Relaxed structures: Cu2ZnGeTe4

In Cu2ZnGeTe4, one Zn atom in 5 was replaced by B or Ag. All runs used one cell of 40 atoms, in which the atoms and the lattice relaxed.

B substituting for Zn in Cu2ZnGeTe4 (I-4), 1 in 5, relaxed in r2SCAN:
{"group": "I-4", "cell": {"a": 13.409, "c": 11.935}, "sites": [["B", "2b", 0, 0, 0.5], ["Cu", "2a", 0, 0, 0], ["Cu", "2d", 0, 0.5, 0.75], ["Cu", "8g", 0.1004, 0.196, 0.257], ["Cu", "8g", 0.1007, 0.7055, 0.5006], ["Ge", "2c", 0, 0.5, 0.25], ["Ge", "8g", 0.0957, 0.1987, 0.7449], ["Te", "8g", 0.0402, 0.8603, 0.3918], ["Te", "8g", 0.0441, 0.3548, 0.6211], ["Te", "8g", 0.0536, 0.8546, 0.8763], ["Te", "8g", 0.0605, 0.3459, 0.1281], ["Te", "8g", 0.2498, 0.7501, 0.1248], ["Zn", "8g", 0.095, 0.699, 0.002]]}

B substituting for Zn in Cu2ZnGeTe4 (I-4), 1 in 5, relaxed in PBEsol:
{"group": "I-4", "cell": {"a": 13.297, "c": 11.843}, "sites": [["B", "2b", 0, 0, 0.5], ["Cu", "2a", 0, 0, 0], ["Cu", "2d", 0, 0.5, 0.75], ["Cu", "8g", 0.1, 0.1956, 0.2571], ["Cu", "8g", 0.1012, 0.706, 0.5004], ["Ge", "2c", 0, 0.5, 0.25], ["Ge", "8g", 0.0957, 0.1987, 0.7448], ["Te", "8g", 0.0396, 0.8598, 0.3922], ["Te", "8g", 0.0431, 0.3556, 0.6203], ["Te", "8g", 0.0545, 0.8552, 0.8771], ["Te", "8g", 0.0618, 0.3448, 0.1278], ["Te", "8g", 0.2489, 0.2499, 0.3756], ["Zn", "8g", 0.0944, 0.6985, 0.0022]]}

B substituting for Zn in Cu2ZnGeTe4 (I-4), 1 in 5, relaxed in r2SCAN+rVV10:
{"group": "I-4", "cell": {"a": 13.334, "c": 11.87}, "sites": [["B", "2b", 0, 0, 0.5], ["Cu", "2a", 0, 0, 0], ["Cu", "2d", 0, 0.5, 0.75], ["Cu", "8g", 0.1001, 0.1959, 0.2572], ["Cu", "8g", 0.101, 0.7057, 0.5004], ["Ge", "2c", 0, 0.5, 0.25], ["Ge", "8g", 0.0957, 0.1987, 0.7447], ["Te", "8g", 0.0401, 0.86, 0.3917], ["Te", "8g", 0.0438, 0.355, 0.6208], ["Te", "8g", 0.0538, 0.8546, 0.8765], ["Te", "8g", 0.0608, 0.3457, 0.1282], ["Te", "8g", 0.2496, 0.75, 0.1249], ["Zn", "8g", 0.0947, 0.6988, 0.0021]]}

Ag substituting for Zn in Cu2ZnGeTe4 (I-4), 1 in 5, relaxed in r2SCAN:
{"group": "I-4", "cell": {"a": 13.477, "c": 12.02}, "sites": [["Ag", "2b", 0, 0, 0.5], ["Cu", "2a", 0, 0, 0], ["Cu", "2d", 0, 0.5, 0.75], ["Cu", "8g", 0.0988, 0.6993, 0.4986], ["Cu", "8g", 0.1, 0.2012, 0.2476], ["Ge", "2c", 0, 0.5, 0.25], ["Ge", "8g", 0.1029, 0.1994, 0.7512], ["Te", "8g", 0.0458, 0.3509, 0.6248], ["Te", "8g", 0.049, 0.8412, 0.3712], ["Te", "8g", 0.0509, 0.8545, 0.8762], ["Te", "8g", 0.0531, 0.3486, 0.1221], ["Te", "8g", 0.2428, 0.7534, 0.6221], ["Zn", "8g", 0.1018, 0.7002, 0.999]]}

Ag substituting for Zn in Cu2ZnGeTe4 (I-4), 1 in 5, relaxed in PBEsol:
{"group": "I-4", "cell": {"a": 13.369, "c": 11.919}, "sites": [["Ag", "2b", 0, 0, 0.5], ["Cu", "2a", 0, 0, 0], ["Cu", "2d", 0, 0.5, 0.75], ["Cu", "8g", 0.0988, 0.699, 0.4987], ["Cu", "8g", 0.1002, 0.2013, 0.2479], ["Ge", "2c", 0, 0.5, 0.25], ["Ge", "8g", 0.1028, 0.1991, 0.7508], ["Te", "8g", 0.045, 0.3521, 0.6242], ["Te", "8g", 0.0475, 0.841, 0.3728], ["Te", "8g", 0.052, 0.8554, 0.8765], ["Te", "8g", 0.0537, 0.3474, 0.1216], ["Te", "8g", 0.2421, 0.7543, 0.6216], ["Zn", "8g", 0.1018, 0.7004, 0.999]]}

Ag substituting for Zn in Cu2ZnGeTe4 (I-4), 1 in 5, relaxed in r2SCAN+rVV10:
{"group": "I-4", "cell": {"a": 13.402, "c": 11.954}, "sites": [["Ag", "2b", 0, 0, 0.5], ["Cu", "2a", 0, 0, 0], ["Cu", "2d", 0, 0.5, 0.75], ["Cu", "8g", 0.0987, 0.6992, 0.4987], ["Cu", "8g", 0.1002, 0.2013, 0.2475], ["Ge", "2c", 0, 0.5, 0.25], ["Ge", "8g", 0.1029, 0.1993, 0.7512], ["Te", "8g", 0.0457, 0.3512, 0.6247], ["Te", "8g", 0.0486, 0.8412, 0.3713], ["Te", "8g", 0.0511, 0.8546, 0.8763], ["Te", "8g", 0.0531, 0.3484, 0.1219], ["Te", "8g", 0.2426, 0.7537, 0.6219], ["Zn", "8g", 0.1019, 0.7002, 0.9991]]}
